Relaxed structures: Pt2CuAl

In Pt2CuAl, every Pt atom was replaced by Co, Ru, Rh or Ir. Each began in the structure of Pt2CuAl, and the atoms and the lattice relaxed within its symmetry.

Pt2CuAl (I4/mmm), relaxed in OFR2 (VASP):
{"group": "I4/mmm", "cell": {"a": 3.981, "c": 6.884}, "sites": [["Al", "2b", 0, 0, 0.5], ["Cu", "2a", 0, 0, 0], ["Pt", "4d", 0, 0.5, 0.25]]}

Co2CuAl (I4/mmm), spin-polarized, relaxed in r2SCAN (our DFT code):
{"group": "I4/mmm", "cell": {"a": 3.641, "c": 7.101}, "sites": [["Al", "2b", 0, 0, 0.5], ["Co", "4d", 0, 0.5, 0.25], ["Cu", "2a", 0, 0, 0]]}

Co2CuAl (I4/mmm), spin-polarized, relaxed in PBEsol (our DFT code):
{"group": "I4/mmm", "cell": {"a": 3.586, "c": 6.974}, "sites": [["Al", "2b", 0, 0, 0.5], ["Co", "4d", 0, 0.5, 0.25], ["Cu", "2a", 0, 0, 0]]}

Co2CuAl (I4/mmm), spin-polarized, relaxed in OFR2 (VASP):
{"group": "I4/mmm", "cell": {"a": 3.559, "c": 7.178}, "sites": [["Al", "2b", 0, 0, 0.5], ["Co", "4d", 0, 0.5, 0.25], ["Cu", "2a", 0, 0, 0]]}

Ru2CuAl (Fm-3m), unstable to distortion according to a learned potential, relaxed in OFR2 (VASP):
{"group": "Fm-3m", "cell": {"a": 5.907}, "sites": [["Al", "4b", 0, 0, 0.5], ["Cu", "4a", 0, 0, 0], ["Ru", "8c", 0.25, 0.25, 0.25]]}

Ru2CuAl (Fm-3m), unstable to distortion according to a learned potential, relaxed in HISS (our DFT code):
{"group": "Fm-3m", "cell": {"a": 5.887}, "sites": [["Al", "4b", 0, 0, 0.5], ["Cu", "4a", 0, 0, 0], ["Ru", "8c", 0.25, 0.25, 0.25]]}

Rh2CuAl (Fm-3m), relaxed in HISS (our DFT code):
{"group": "Fm-3m", "cell": {"a": 5.896}, "sites": [["Al", "4b", 0, 0, 0.5], ["Cu", "4a", 0, 0, 0], ["Rh", "8c", 0.25, 0.25, 0.25]]}

Ir2CuAl (Fm-3m), relaxed in OFR2 (VASP):
{"group": "Fm-3m", "cell": {"a": 5.939}, "sites": [["Al", "4b", 0, 0, 0.5], ["Cu", "4a", 0, 0, 0], ["Ir", "8c", 0.25, 0.25, 0.25]]}

Ir2CuAl (Fm-3m), relaxed in HISS (our DFT code):
{"group": "Fm-3m", "cell": {"a": 5.923}, "sites": [["Al", "4b", 0, 0, 0.5], ["Cu", "4a", 0, 0, 0], ["Ir", "8c", 0.25, 0.25, 0.25]]}

Rh2CuAl (I4/mmm), held on the lattice of Pt2CuAl, relaxed in r2SCAN (our DFT code):
{"group": "I4/mmm", "cell": {"a": 4.006, "c": 6.858}, "sites": [["Al", "2b", 0, 0, 0.5], ["Cu", "2a", 0, 0, 0], ["Rh", "4d", 0, 0.5, 0.25]]}

Rh2CuAl (I4/mmm), held on the lattice of Pt2CuAl, relaxed in PBEsol (our DFT code):
{"group": "I4/mmm", "cell": {"a": 3.976, "c": 6.892}, "sites": [["Al", "2b", 0, 0, 0.5], ["Cu", "2a", 0, 0, 0], ["Rh", "4d", 0, 0.5, 0.25]]}

Rh2CuAl (I4/mmm), held on the lattice of Pt2CuAl, relaxed in OFR2 (VASP):
{"group": "I4/mmm", "cell": {"a": 3.981, "c": 6.884}, "sites": [["Al", "2b", 0, 0, 0.5], ["Cu", "2a", 0, 0, 0], ["Rh", "4d", 0, 0.5, 0.25]]}

Rh2CuAl (I4/mmm), held on the lattice of Pt2CuAl, relaxed in HSE06 (our DFT code):
{"group": "I4/mmm", "cell": {"a": 4.022, "c": 6.81}, "sites": [["Al", "2b", 0, 0, 0.5], ["Cu", "2a", 0, 0, 0], ["Rh", "4d", 0, 0.5, 0.25]]}

Rh2CuAl (I4/mmm), held on the lattice of Pt2CuAl, relaxed in HISS (our DFT code):
{"group": "I4/mmm", "cell": {"a": 4.011, "c": 6.79}, "sites": [["Al", "2b", 0, 0, 0.5], ["Cu", "2a", 0, 0, 0], ["Rh", "4d", 0, 0.5, 0.25]]}
